In4Ga2PNAs4 (C222)

In4Ga2PNAs4 was derived from In2GaPAs2 (I-4m2; itself made from In2GaAs3 by substitution) by replacing 50% of the P by N in an ordered pattern.

PBE: plane-wave DFT (VASP), gave the structure
PET-MAD-S 1.6: machine-learned potential, relaxed for itself

Computing times, on virtual CPUs of a shared server
Method | k-points | One run
PBE (VASP) | 4×4×4 | 3 min on 4 CPUs
revTPSS (VASP) | 4×4×4 | 11 min on 4 CPUs
HSE06 (VASP) | 2×2×2 | 11 min on 4 CPUs
PET-MAD-S 1.6 | n/a | under 1 s on 1 CPU
One run is the wall time to compute the 12-atom cell from scratch, at fixed geometry with those k-points, plus any analysis of its bands, orbitals and charges, which differs between methods.

The formation energy's elemental references include orthorhombic P.

The crystal is orthorhombic (C222). Its primitive cell in extended XYZ format, in Å:
12
Lattice="-4.1093 4.1093 0 -4.1044 -4.1044 0 2.0522 2.0522 8.7152" pbc="T T T"
N -2.056 4.108 4.358
P -2.053 0.001 4.358
Ga -0.053 0.053 0
Ga -4.054 -0.05 0
As -4.108 2.056 1.372
As -4.106 -2.051 1.455
As -4.108 2.056 7.343
As -0.001 2.053 7.261
In -3.902 4.09 5.651
In -4.314 0.022 5.651
In -2.074 2.261 3.064
In -6.142 1.85 3.064

In has 2 As at 2.63 to 2.65, 1 N at 2.25 and 1 P at 2.60 Å; Ga has 4 As at 2.47 to 2.51 Å.

Method | Formation energy (eV/atom) | Volume per atom (Å³) | Bulk modulus (GPa)
PBE | −0.152 | 24.50 | n/a
PET-MAD-S 1.6 | −0.287 | 23.60 | 69

It has no band gap in PBE. The tight-binding model GFN1-xTB has no result, as it failed a test of convergence.

At 0 K, PET-MAD-S 1.6 finds no imaginary vibration in a supercell of 48 atoms. Its PBE energy of mixing from In2GaPAs2 and In2GaNAs2 in the I-4m2 structure is −5 meV/atom.